FeNi5As (P4/mmm)

FeNi5As was derived from FeNi5P (P4/mmm) by replacing P by As.

The geometry is from PBEsol (VASP, 450 eV cutoff) under symmetry constraints. Single-point runs followed with the hybrid HSE06 (VASP). Values from the machine-learned potential PET-OMat-S follow a separate relaxation.

Computing times, on virtual CPUs of a shared Intel Xeon server
Method | k-points | One run
PBEsol (VASP) | 10×10×6 | not given
v2-sregTM (VASP) | 10×10×6 | not given
LAK (VASP) | 10×10×6 | not given
HSE06 (VASP) | 8×8×6 | not given
PET-OMat-S | n/a | under 1 s on 1 CPU
PBEsol+DMFT (w2dynamics) | 14×14×8 | 18 min on 8 CPUs
One run is the wall time to compute the 7-atom cell from scratch, at fixed geometry with those k-points, plus any analysis of its bands, orbitals and charges, which differs between methods. HSE06 (VASP) takes its exact exchange from every second k-point along each axis. DMFT's k-points and times are for primitive cells, which can have fewer atoms, and one run covers its bands and all the iterations of its loop.

The anisotropy is the energy with the spins across an axis, as a mean over such directions, less that with them along it. Here that axis is the crystal's main axis of symmetry. It is the spin-orbit part alone, with no dipolar or shape energy, for a perfectly ordered crystal at 0 K, from the magnetic force theorem on a finer k-mesh than the one listed (in the first method, 18×18×10). In tests on 17 metals, PBEsol gave the measured sign for 16, but came within a factor of two for only 10. HSE06 tends to make a metal's bands too wide and its moments too large, so a GGA is often nearer to measurement. The spins were started parallel, and another order may lie lower.

The crystal is tetragonal (P4/mmm). Its primitive cell in POSCAR format:
FeNi5As
1.0
3.5713 0 0
0 3.5713 0
0 0 6.41
As Fe Ni
1 1 5
Direct
0.5 0.5 0.5
0 0 0
0.5 0.5 0
0 0.5 0.2656
0 0.5 0.7344
0.5 0 0.2656
0.5 0 0.7344

Property | PBEsol | HSE06 | PET-OMat-S
Formation energy (eV/atom) | −0.123 | n/a | −0.109
Spin moment per atom (μB) | 0.68 | 0.74 | n/a
Volume per atom (Å³) | 11.68 | n/a | 12.10
Magnetocrystalline anisotropy (positive for an easy axis), in meV/atom | −0.016 | n/a | n/a

It has no band gap in PBEsol, and the states at the Fermi level are mainly Ni d and Fe d. It has none in HSE06 either. Dynamical mean-field theory (PBEsol+DMFT in w2dynamics; U = 6.6 eV and J = 0.82 eV on Fe d; U = 8.5 eV and J = 0.93 eV on Ni d; a static U of 2 eV on As p) describes the paramagnet at 600 K. Such results depend on U and J, and some true Mott insulators stay metals. The paramagnet is a bad metal, in which d electrons of Fe scatter too strongly to form quasiparticles, so it has no mass enhancement. It has unscreened d moments of up to 2.7 μB.

At 0 K, PBEsol finds no imaginary vibration at the zone centre.